Hexagonal TiRhAs from first principles

The starting structure is a calculated one from the Open Quantum Materials Database.

The geometry is from r2SCAN (our DFT code, 500 eV cutoff) under symmetry constraints. Single-point runs followed with the hybrid HSE06 (our DFT code). Values from PBEsol (our DFT code) and the machine-learned potential PET-OMAD-S follow a separate relaxation.

Computing times, on virtual CPUs of a shared AMD EPYC server
Method | k-points | One run
r2SCAN (our DFT code) | 5×5×8 | 45 s on 1 CPU
r2SCAN (VASP) | 5×5×8 | not given
PBEsol (our DFT code) | 5×5×8 | 26 s on 1 CPU
OFR2 (VASP) | 5×5×8 | not given
r2SCAN+SOC (our DFT code) | 5×5×8 | 88 s on 1 CPU
HSE06 (our DFT code) | 5×5×8 | 64 s on 4 CPUs
PET-OMAD-S | n/a | under 1 s on 1 CPU
PBEsol+DMFT (w2dynamics) | 10×6×6 | not given
One run is the wall time to compute the 9-atom cell from scratch, at fixed geometry with those k-points, plus any analysis of its bands, orbitals and charges, which differs between methods. DMFT's k-points and times are for primitive cells, which can have fewer atoms, and one run covers its bands and all the iterations of its loop.

HSE06 tends to make a metal's bands too wide and its moments too large, so a GGA is often nearer to measurement. The density of states is a broadened average over interpolated bands, and can be 20% or more from the value at the Fermi level itself.

Property | r2SCAN | HSE06 | PBEsol | PET-OMAD-S
Formation energy (eV/atom) | −0.924 | n/a | −0.898 | −0.879
Volume per atom (Å³) | 15.01 | n/a | 14.72 | 14.79
Bulk modulus (GPa) | n/a | n/a | 198 | 182
Density of states at E_F (states/eV per atom) | 0.54 | 0.35 | 0.61 | n/a
Shear modulus (GPa) | n/a | n/a | 80 | 68
Debye temperature from elasticity (K) | n/a | n/a | 418 | 385
Highest phonon at Γ (cm⁻¹) | n/a | n/a | 277 | 278

It has no band gap in r2SCAN, and the states at the Fermi level are mainly Ti d and Rh d. It has none in HSE06 either. Dynamical mean-field theory (PBEsol+DMFT in w2dynamics; U = 4.5 eV and J = 0.67 eV on Rh d; U = 3.7 eV and J = 0.57 eV on Ti d; a static U of 2 eV on As p) describes the paramagnet at 600 K. Such results depend on U and J, and some true Mott insulators stay metals. The paramagnet is a Fermi liquid. It has a mass enhancement of 1.2 and no large unscreened d moment.

At 0 K, PBEsol finds no imaginary vibration at the zone centre.

data_TiRhAs
_symmetry_space_group_name_H-M 'P-62m'
_symmetry_Int_Tables_number 189
_cell_length_a 6.467
_cell_length_b 6.467
_cell_length_c 3.73
_cell_angle_alpha 90
_cell_angle_beta 90
_cell_angle_gamma 120
loop_
_atom_site_label
_atom_site_fract_x
_atom_site_fract_y
_atom_site_fract_z
Ti1 0 0.4105 0
As1 0 0 0
As2 0.3333 0.6667 0.5
Rh1 0 0.7402 0.5